CuSiS2Se (C2/m)

This crystal was derived from PdSiS2Se (C2/m) by replacing Pd by Cu.

Method
We optimised the atoms and lattice with plane-wave rev-vdW-DF2 in VASP, keeping the symmetry. For comparison we relaxed it with r2SCAN+rVV10 (VASP).

Computing times, on virtual CPUs of a shared Intel Xeon server
Method | k-points | One run
rev-vdW-DF2 (VASP) | 9×9×4 | 4 min on 8 CPUs
r2SCAN+rVV10 (VASP) | 9×9×4 | 9.6 min on 16 CPUs
OFR2 (VASP) | 9×9×4 | 3.3 min on 12 CPUs
HSE06 (VASP) | 5×5×2 | 14 min on 16 CPUs
HSE12s (VASP) | 5×5×2 | 19 min on 16 CPUs
One run is the wall time to compute the 10-atom cell from scratch, at fixed geometry with those k-points, plus any analysis of its bands, orbitals and charges, which differs between methods.

The cell's proportions changed by 32% as it relaxed. The formation energy's elemental references include the S8 molecule. The density of states is a broadened average over interpolated bands, and can be 20% or more from the value at the Fermi level itself.

Properties
Property | Method and value
Formation energy (eV/atom) | rev-vdW-DF2 gives −0.426, r2SCAN+rVV10 gives −0.486
Volume per atom (Å³) | rev-vdW-DF2 gives 20.65, r2SCAN+rVV10 gives 20.62
Density of states at E_F (states/eV per atom) | rev-vdW-DF2 gives 0.58, r2SCAN+rVV10 gives 0.60

It has no band gap in rev-vdW-DF2, and the states at the Fermi level are mainly Cu d, Se p and S p.

Structure
{"space_group": "C2/m (No. 12)", "abc_angstrom": [12.71, 3.409, 9.558], "angles": [90, 94.28, 90], "sites": [["Si", "4i", 0.4175, 0, 0.2206], ["S", "4i", 0.8617, 0, 0.0943], ["S", "4i", 0.3439, 0, 0.4151], ["Se", "4i", 0.5989, 0, 0.2422], ["Cu", "4i", 0.1229, 0, 0.425]]}